Relaxed structures: YLuO3

In YLuO3, every Y atom was replaced by Ga, La or Gd. Each began in the structure of YLuO3, and the atoms and the lattice relaxed within its symmetry.

YLuO3 (P63/mmc), relaxed in PBE (GPAW):
{"group": "P6_3/mmc", "cell": {"a": 3.667, "c": 12.809}, "sites": [["Lu", "2c", "1/3", "2/3", 0.25], ["O", "2b", 0, 0, 0.25], ["O", "4f", "1/3", "2/3", 0.0778], ["Y", "2a", 0, 0, 0]]}

YLuO3 (P63/mmc), relaxed in r2SCAN+rVV10 (VASP):
{"group": "P6_3/mmc", "cell": {"a": 3.649, "c": 12.659}, "sites": [["Lu", "2c", "1/3", "2/3", 0.25], ["O", "2b", 0, 0, 0.25], ["O", "4f", "1/3", "2/3", 0.0778], ["Y", "2a", 0, 0, 0]]}

GaLuO3 (P63/mmc), unstable to distortion according to a learned potential, relaxed in PBEsol (VASP):
{"group": "P6_3/mmc", "cell": {"a": 3.448, "c": 12.483}, "sites": [["Ga", "2a", 0, 0, 0], ["Lu", "2c", "1/3", "2/3", 0.25], ["O", "2b", 0, 0, 0.25], ["O", "4f", "1/3", "2/3", 0.0706]]}

GaLuO3 (P63/mmc), unstable to distortion according to a learned potential, relaxed in PBE (GPAW):
{"group": "P6_3/mmc", "cell": {"a": 3.48, "c": 12.694}, "sites": [["Ga", "2a", 0, 0, 0], ["Lu", "2c", "1/3", "2/3", 0.25], ["O", "2b", 0, 0, 0.25], ["O", "4f", "1/3", "2/3", 0.0712]]}

GaLuO3 (P63/mmc), unstable to distortion according to a learned potential, relaxed in r2SCAN+rVV10 (VASP):
{"group": "P6_3/mmc", "cell": {"a": 3.448, "c": 12.447}, "sites": [["Ga", "2a", 0, 0, 0], ["Lu", "2c", "1/3", "2/3", 0.25], ["O", "2b", 0, 0, 0.25], ["O", "4f", "1/3", "2/3", 0.0702]]}

LaLuO3 (P63/mmc), relaxed in PBE (GPAW):
{"group": "P6_3/mmc", "cell": {"a": 3.826, "c": 12.974}, "sites": [["La", "2a", 0, 0, 0], ["Lu", "2c", "1/3", "2/3", 0.25], ["O", "2b", 0, 0, 0.25], ["O", "4f", "1/3", "2/3", 0.0817]]}

LaLuO3 (P63/mmc), relaxed in r2SCAN+rVV10 (VASP):
{"group": "P6_3/mmc", "cell": {"a": 3.801, "c": 12.836}, "sites": [["La", "2a", 0, 0, 0], ["Lu", "2c", "1/3", "2/3", 0.25], ["O", "2b", 0, 0, 0.25], ["O", "4f", "1/3", "2/3", 0.0816]]}

LaLuO3 (P63/mmc), held on the lattice of YLuO3, relaxed in PBEsol (VASP):
{"group": "P6_3/mmc", "cell": {"a": 3.637, "c": 12.611}, "sites": [["La", "2a", 0, 0, 0], ["Lu", "2c", "1/3", "2/3", 0.25], ["O", "2b", 0, 0, 0.25], ["O", "4f", "1/3", "2/3", 0.0823]]}

LaLuO3 (P63/mmc), held on the lattice of YLuO3, relaxed in PBE (GPAW):
{"group": "P6_3/mmc", "cell": {"a": 3.667, "c": 12.809}, "sites": [["La", "2a", 0, 0, 0], ["Lu", "2c", "1/3", "2/3", 0.25], ["O", "2b", 0, 0, 0.25], ["O", "4f", "1/3", "2/3", 0.0831]]}

LaLuO3 (P63/mmc), held on the lattice of YLuO3, relaxed in r2SCAN+rVV10 (VASP):
{"group": "P6_3/mmc", "cell": {"a": 3.649, "c": 12.659}, "sites": [["La", "2a", 0, 0, 0], ["Lu", "2c", "1/3", "2/3", 0.25], ["O", "2b", 0, 0, 0.25], ["O", "4f", "1/3", "2/3", 0.0828]]}
